Be8SeO7 (P3m1)

Be8SeO7 was modelled from BeO (P63mc) by replacing 12.5% of the O by Se in an ordered pattern.

The geometry is from r2SCAN (VASP, 520 eV cutoff) under symmetry constraints. Single-point runs followed with the hybrid HSE06 (VASP). Values from PBEsol (VASP) follow a separate relaxation.

Computing times, on virtual CPUs of a shared AMD EPYC server
Method | k-points | One run
r2SCAN (VASP) | 6×6×6 | 2.9 min on 1 CPU
PBEsol (VASP) | 6×6×6 | 64 s on 1 CPU
HSE06 (VASP) | 4×3×3 | 5 min on 8 CPUs
DD-RSH-CAM (VASP) | 4×3×3 | 5.8 min on 8 CPUs
One run is the wall time to compute the 16-atom cell from scratch, at fixed geometry with those k-points, plus any analysis of its bands, orbitals and charges, which differs between methods. One run of DD-RSH-CAM (VASP) leaves out the run for its permittivity.

Optical values are for the mean permittivity over polarisations, from direct transitions, broadened by 0.1 eV or more, and lack excitons, local fields and phonons. They have a k-mesh of their own (8×8×8), which can leave them a few per cent off. For HSE06 they come from the transitions of r2SCAN, all moved by the difference between the direct gaps, which can jump by a few tenths of an eV where that gap changes its k-point or its bands. The onset of absorption is not the band gap. In tests on known crystals, it was typically 23% too low in PBEsol and 8% too low in r2SCAN, but 9% too high with the hybrid HSE06. In tests on transparent crystals, the index at 589 nm was typically 11% too high in PBEsol and 6% too high in r2SCAN, and 3 or 4% off with the hybrid HSE06.

{"space_group": "P3m1 (No. 156)", "abc_angstrom": [5.696, 5.696, 4.566], "angles": [90, 90, 120], "sites": [["Be", "1a", 0, 0, 0.8983], ["Be", "3d", 0.0034, 0.5017, 0.01], ["Be", "3d", 0.1913, 0.3825, 0.5194], ["Be", "1c", 0.6667, 0.3333, 0.5121], ["Se", "1a", 0, 0, 0.3617], ["O", "3d", 0.0044, 0.5022, 0.3845], ["O", "3d", 0.1774, 0.3547, 0.8743], ["O", "1c", 0.6667, 0.3333, 0.8873]]}

Band gap (eV): r2SCAN gives 5.07, HSE06 gives 5.77, PBEsol gives 4.17
Formation energy (eV/atom): r2SCAN gives −2.492, PBEsol gives −2.354
Volume per atom (Å³): r2SCAN gives 8.02, PBEsol gives 7.99
Onset of strong absorption (10 per μm), in eV: r2SCAN gives 6.65, HSE06 gives 7.32, PBEsol gives 5.77
Reflectance at 589 nm (%): r2SCAN gives 9.4, HSE06 gives 8.8, PBEsol gives 11.3
Refractive index at 589 nm: r2SCAN gives 1.89, HSE06 gives 1.84, PBEsol gives 2.01

In r2SCAN the gap is direct in this ordered cell; the valence edge is mainly Se p and O p; the conduction edge is mainly O s and Be s.

At 0 K, PBEsol finds no imaginary vibration at the zone centre. Its r2SCAN energy of mixing from BeO and BeSe in the P63mc structure is +261 meV/atom.